Relaxed structures: TiCo3Al2

Films of TiCo3Al2 with (110) faces were cut to different thicknesses. Each has the bulk's composition, and bare surfaces. The in-plane lattice was held at the bulk's, and all atoms relaxed.

The (110) surface of TiCo3Al2 (P4/mmm), 4.1 Å film, spin-polarized, relaxed in PBEsol (GPAW):
12
Lattice="8.4266 0 0 0 4.1042 0 0 0 15.0473" pbc="T T F"
Ti 0 2.052 6.419
Al 2.849 2.052 6.362
Al 5.578 2.052 6.362
Co 4.213 0 6.641
Co 1.407 0 6.703
Co 7.02 0 6.703
Co 1.407 2.052 8.344
Co 7.02 2.052 8.344
Co 4.213 2.052 8.407
Ti 0 0 8.628
Al 2.849 0 8.685
Al 5.578 0 8.685

The (110) surface of TiCo3Al2 (P4/mmm), 8.2 Å film, spin-polarized, relaxed in PBEsol (GPAW):
24
Lattice="8.4266 0 0 0 4.1042 0 0 0 19.1419" pbc="T T F"
Ti 0 2.052 6.374
Al 2.847 2.052 6.404
Al 5.58 2.052 6.404
Co 1.446 0 6.652
Co 4.213 0 6.659
Co 6.98 0 6.652
Ti 0 0 8.509
Co 1.385 2.052 8.506
Co 7.042 2.052 8.506
Al 2.834 0 8.595
Al 5.593 0 8.595
Co 4.213 2.052 8.553
Al 2.834 2.052 10.547
Al 5.593 2.052 10.547
Co 1.385 0 10.636
Co 4.213 0 10.589
Co 7.042 0 10.636
Ti 0 2.052 10.633
Co 1.446 2.052 12.49
Co 4.213 2.052 12.483
Co 6.98 2.052 12.49
Al 2.847 0 12.737
Al 5.58 0 12.737
Ti 0 0 12.767
